Trigonal Ca2Ir3O8 from first principles

The starting structure is that of Ca2Pt3O8 (R-3m), with Pt replaced by Ir.

Method
We optimised the atoms and lattice with plane-wave PBEsol in our DFT code, keeping the symmetry. For comparison we relaxed it with the machine-learned potential SevenNet-0.

Computing times, on virtual CPUs of a shared Intel Xeon (Granite Rapids) server
Method | k-points | One run
PBEsol (our DFT code) | 7×7×7 | 21 s on 1 CPU
LAK (VASP) | 7×7×7 | not given
SevenNet-0 | n/a | under 1 s on 1 CPU
One run is the wall time to compute the 13-atom cell from scratch, at fixed geometry with those k-points, plus any analysis of its bands, orbitals and charges, which differs between methods.

The density of states is a broadened average over interpolated bands, and can be 20% or more from the value at the Fermi level itself. A review of the runs doubts the density of states, as the average over energy may be far from the value at the Fermi level itself, and can even change the other way.

Structure
The crystal is trigonal (R-3m). Its primitive cell in extended XYZ format, in Å:
13
Lattice="3.1264 1.8051 4.9396 -3.1264 1.8051 4.9396 0 -3.6101 4.9396" pbc="T T T"
O 0 0 8.962
O 0 0 5.857
O 0 -1.613 3.924
O -1.396 0.806 3.924
O 1.396 0.806 3.924
O 1.396 -0.806 10.894
O 0 1.613 10.894
O -1.396 -0.806 10.894
Ca 0 0 12.652
Ca 0 0 2.167
Ir 1.563 -0.903 4.94
Ir -1.563 -0.903 4.94
Ir 0 1.805 4.94

Stability
At 0 K, SevenNet-0 finds no imaginary vibration at the zone centre.

Properties
Property | PBEsol | SevenNet-0
Formation energy (eV/atom) | −1.527 | −1.486
Volume per atom (Å³) | 12.87 | 13.36
Bulk modulus (GPa) | n/a | 102
Density of states within 0.4 eV of E_F (states/eV per atom) | 0.49 | n/a

It has no band gap in PBEsol, and the states at the Fermi level are mainly Ir d and O p.